Relaxed structures: Ni2ZrGe2

In Ni2ZrGe2, every Zr atom was replaced by Sc or Hf. Each began in the structure of Ni2ZrGe2, and the atoms and the lattice relaxed within its symmetry.

Ni2ZrGe2 (I4/mmm), relaxed in AM05 (VASP):
{"group": "I4/mmm", "cell": {"a": 3.81, "c": 9.966}, "sites": [["Ge", "4e", 0, 0, 0.3788], ["Ni", "4d", 0, 0.5, 0.25], ["Zr", "2a", 0, 0, 0]]}

Ni2ZrGe2 (I4/mmm), relaxed in SCAN (GPAW):
{"group": "I4/mmm", "cell": {"a": 3.83, "c": 9.853}, "sites": [["Ge", "4e", 0, 0, 0.3771], ["Ni", "4d", 0, 0.5, 0.25], ["Zr", "2a", 0, 0, 0]]}

Ni2ZrGe2 (I4/mmm), relaxed in HSE12s+SOC (our DFT code):
{"group": "I4/mmm", "cell": {"a": 3.849, "c": 9.782}, "sites": [["Ge", "4e", 0, 0, 0.3767], ["Ni", "4d", 0, 0.5, 0.25], ["Zr", "2a", 0, 0, 0]]}

Ni2ZrGe2 (I4/mmm), relaxed in optB88-vdW (SIESTA):
{"group": "I4/mmm", "cell": {"a": 3.883, "c": 10.079}, "sites": [["Ge", "4e", 0, 0, 0.3791], ["Ni", "4d", 0, 0.5, 0.25], ["Zr", "2a", 0, 0, 0]]}

Ni2ScGe2 (I4/mmm), relaxed in r2SCAN (our DFT code):
{"group": "I4/mmm", "cell": {"a": 3.883, "c": 9.849}, "sites": [["Ge", "4e", 0, 0, 0.3774], ["Ni", "4d", 0, 0.5, 0.25], ["Sc", "2a", 0, 0, 0]]}

Ni2ScGe2 (I4/mmm), relaxed in AM05 (VASP):
{"group": "I4/mmm", "cell": {"a": 3.86, "c": 9.86}, "sites": [["Ge", "4e", 0, 0, 0.3777], ["Ni", "4d", 0, 0.5, 0.25], ["Sc", "2a", 0, 0, 0]]}

Ni2ScGe2 (I4/mmm), relaxed in HSE06 (our DFT code):
{"group": "I4/mmm", "cell": {"a": 3.928, "c": 9.648}, "sites": [["Ge", "4e", 0, 0, 0.3746], ["Ni", "4d", 0, 0.5, 0.25], ["Sc", "2a", 0, 0, 0]]}

Ni2ScGe2 (I4/mmm), relaxed in HSE12s+SOC (our DFT code):
{"group": "I4/mmm", "cell": {"a": 3.927, "c": 9.598}, "sites": [["Ge", "4e", 0, 0, 0.3741], ["Ni", "4d", 0, 0.5, 0.25], ["Sc", "2a", 0, 0, 0]]}

Ni2ScGe2 (I4/mmm), relaxed in optB88-vdW (SIESTA):
{"group": "I4/mmm", "cell": {"a": 3.929, "c": 9.976}, "sites": [["Ge", "4e", 0, 0, 0.378], ["Ni", "4d", 0, 0.5, 0.25], ["Sc", "2a", 0, 0, 0]]}

Ni2HfGe2 (I4/mmm), relaxed in AM05 (VASP):
{"group": "I4/mmm", "cell": {"a": 3.791, "c": 9.938}, "sites": [["Ge", "4e", 0, 0, 0.3797], ["Hf", "2a", 0, 0, 0], ["Ni", "4d", 0, 0.5, 0.25]]}

Ni2HfGe2 (I4/mmm), relaxed in SCAN (GPAW):
{"group": "I4/mmm", "cell": {"a": 3.801, "c": 9.84}, "sites": [["Ge", "4e", 0, 0, 0.3785], ["Hf", "2a", 0, 0, 0], ["Ni", "4d", 0, 0.5, 0.25]]}

Ni2HfGe2 (I4/mmm), relaxed in HSE06 (our DFT code):
{"group": "I4/mmm", "cell": {"a": 3.835, "c": 9.827}, "sites": [["Ge", "4e", 0, 0, 0.3782], ["Hf", "2a", 0, 0, 0], ["Ni", "4d", 0, 0.5, 0.25]]}

Ni2HfGe2 (I4/mmm), relaxed in HSE12s+SOC (our DFT code):
{"group": "I4/mmm", "cell": {"a": 3.835, "c": 9.766}, "sites": [["Ge", "4e", 0, 0, 0.3774], ["Hf", "2a", 0, 0, 0], ["Ni", "4d", 0, 0.5, 0.25]]}

Ni2HfGe2 (I4/mmm), relaxed in optB88-vdW (SIESTA):
{"group": "I4/mmm", "cell": {"a": 3.868, "c": 10.031}, "sites": [["Ge", "4e", 0, 0, 0.3797], ["Hf", "2a", 0, 0, 0], ["Ni", "4d", 0, 0.5, 0.25]]}
